Relaxed structures: MgHfAs2

The outermost plane of As on both faces of a (11-20) film of MgHfAs2 was replaced by P, Sb or Bi. The film has 16 atoms in its cell. They relaxed, at the in-plane lattice that an earlier step gave it.

A (11-20) film of MgHfAs2, about 8 Å thick (on the ordered crystal's own axes), relaxed in PBEsol:
16
Lattice="6.8286 -0.0116 0 -2.122 6.2599 0 0 0 18.7143" pbc="T T F"
As 3.305 4.4 6.239
As -0.073 5.843 6.227
Hf 2.656 1.983 6.955
Mg -1.179 3.497 7.014
Mg 0.012 0.036 7.934
Hf 1.644 5.128 8.15
As 4.557 1.451 8.567
As 0.806 2.576 8.608
As 3.496 4.581 10.148
As -0.255 5.706 10.107
Hf 2.705 1.998 10.564
Mg -1.049 3.166 10.781
Mg -0.118 0.367 11.701
Hf 1.595 5.113 11.759
As 4.366 1.27 12.476
As 0.988 2.713 12.488

A (11-20) film of MgHfAs2, about 8 Å thick (on the ordered crystal's own axes), relaxed in r2SCAN:
16
Lattice="6.8286 -0.0116 0 -2.122 6.2599 0 0 0 18.7143" pbc="T T F"
As 3.314 4.403 6.211
As -0.093 5.834 6.214
Hf 2.654 1.982 6.903
Mg -1.179 3.491 6.971
Mg 0.02 0.041 7.943
Hf 1.647 5.128 8.127
As 4.545 1.453 8.525
As 0.818 2.581 8.564
As 3.484 4.583 10.19
As -0.243 5.711 10.15
Hf 2.708 1.998 10.587
Mg -1.041 3.171 10.771
Mg -0.118 0.361 11.744
Hf 1.593 5.112 11.811
As 4.375 1.273 12.504
As 0.969 2.704 12.5

A (11-20) film of MgHfAs2, about 8 Å thick (on the ordered crystal's own axes), with P for the outermost As, relaxed in PBEsol:
16
Lattice="6.8286 -0.0116 0 -2.122 6.2599 0 0 0 19.2612" pbc="T T F"
P 3.32 4.344 6.679
P -0.076 5.862 6.658
Hf 2.655 1.97 7.226
Mg -1.182 3.558 7.32
Mg -0.006 0.041 8.181
Hf 1.649 5.118 8.408
As 4.562 1.448 8.825
As 0.802 2.57 8.87
As 3.501 4.578 10.437
As -0.259 5.7 10.391
Hf 2.71 1.988 10.853
Mg -1.067 3.171 11.08
Mg -0.121 0.428 11.941
Hf 1.594 5.1 12.035
P 4.382 1.214 12.582
P 0.985 2.732 12.603

A (11-20) film of MgHfAs2, about 8 Å thick (on the ordered crystal's own axes), with P for the outermost As, relaxed in r2SCAN:
16
Lattice="6.8286 -0.0116 0 -2.122 6.2599 0 0 0 19.2612" pbc="T T F"
P 3.324 4.35 6.638
P -0.091 5.852 6.633
Hf 2.655 1.971 7.179
Mg -1.186 3.551 7.273
Mg 0.007 0.046 8.19
Hf 1.652 5.118 8.379
As 4.552 1.447 8.785
As 0.812 2.577 8.825
As -0.249 5.707 10.436
As 3.491 4.577 10.477
Hf 2.713 1.988 10.882
Mg -1.054 3.176 11.071
Mg -0.125 0.421 11.988
Hf 1.594 5.101 12.083
P 4.385 1.22 12.623
P 0.97 2.722 12.628

A (11-20) film of MgHfAs2, about 8 Å thick (on the ordered crystal's own axes), with Sb for the outermost As, relaxed in PBEsol:
16
Lattice="6.8286 -0.0116 0 -2.122 6.2599 0 0 0 19.2612" pbc="T T F"
Sb 3.269 4.587 6.163
Sb -0.038 5.785 6.153
Mg 5.673 3.311 7.139
Hf 2.675 2.043 7.217
Mg -2.082 6.234 8.289
Hf 1.596 5.161 8.532
As 4.551 1.473 8.866
As 0.787 2.567 8.852
As 3.49 4.603 10.395
As -0.274 5.697 10.41
Hf 2.657 2.032 10.729
Mg -1.021 3.104 10.972
Hf 1.614 5.173 12.044
Mg 6.734 0.181 12.122
Sb 4.33 1.457 13.098
Sb 1.023 2.655 13.108

A (11-20) film of MgHfAs2, about 8 Å thick (on the ordered crystal's own axes), with Sb for the outermost As, relaxed in r2SCAN:
16
Lattice="6.8286 -0.0116 0 -2.122 6.2599 0 0 0 19.2612" pbc="T T F"
Sb 3.291 4.559 6.131
Sb -0.077 5.794 6.14
Mg 5.683 3.303 7.123
Hf 2.673 2.036 7.174
Mg -2.085 6.251 8.298
Hf 1.601 5.164 8.486
As 4.536 1.472 8.839
As 0.81 2.581 8.832
As 3.475 4.602 10.422
As -0.251 5.711 10.429
Hf 2.662 2.034 10.775
Mg -1.024 3.121 10.963
Mg 6.745 0.173 12.138
Hf 1.612 5.166 12.087
Sb 4.352 1.429 13.13
Sb 0.984 2.664 13.121

A (11-20) film of MgHfAs2, about 8 Å thick (on the ordered crystal's own axes), with Bi for the outermost As, relaxed in PBEsol:
16
Lattice="6.8286 -0.0116 0 -2.122 6.2599 0 0 0 19.2612" pbc="T T F"
Bi 3.252 4.693 6.038
Bi -0.029 5.749 6.004
Mg 5.685 3.237 7.08
Hf 2.676 2.064 7.205
Mg -2.063 6.204 8.331
Hf 1.591 5.168 8.608
As 0.771 2.559 8.831
As 4.55 1.485 8.855
As 3.489 4.615 10.407
As -0.29 5.689 10.43
Hf 2.652 2.038 10.653
Mg -1.002 3.074 10.93
Hf 1.615 5.194 12.056
Mg 6.746 0.107 12.181
Bi 4.313 1.563 13.223
Bi 1.032 2.62 13.257

A (11-20) film of MgHfAs2, about 8 Å thick (on the ordered crystal's own axes), with Bi for the outermost As, relaxed in r2SCAN:
16
Lattice="6.8286 -0.0116 0 -2.122 6.2599 0 0 0 19.2612" pbc="T T F"
Bi 3.27 4.667 6.004
Bi -0.056 5.755 5.99
Mg 5.694 3.233 7.065
Hf 2.679 2.058 7.16
Mg -2.07 6.219 8.34
Hf 1.589 5.173 8.574
As 4.534 1.487 8.833
As 0.792 2.57 8.808
As 3.473 4.617 10.428
As -0.269 5.7 10.453
Hf 2.65 2.043 10.687
Mg -1.009 3.089 10.921
Hf 1.618 5.188 12.101
Mg 6.755 0.103 12.196
Bi 4.331 1.537 13.257
Bi 1.005 2.625 13.271
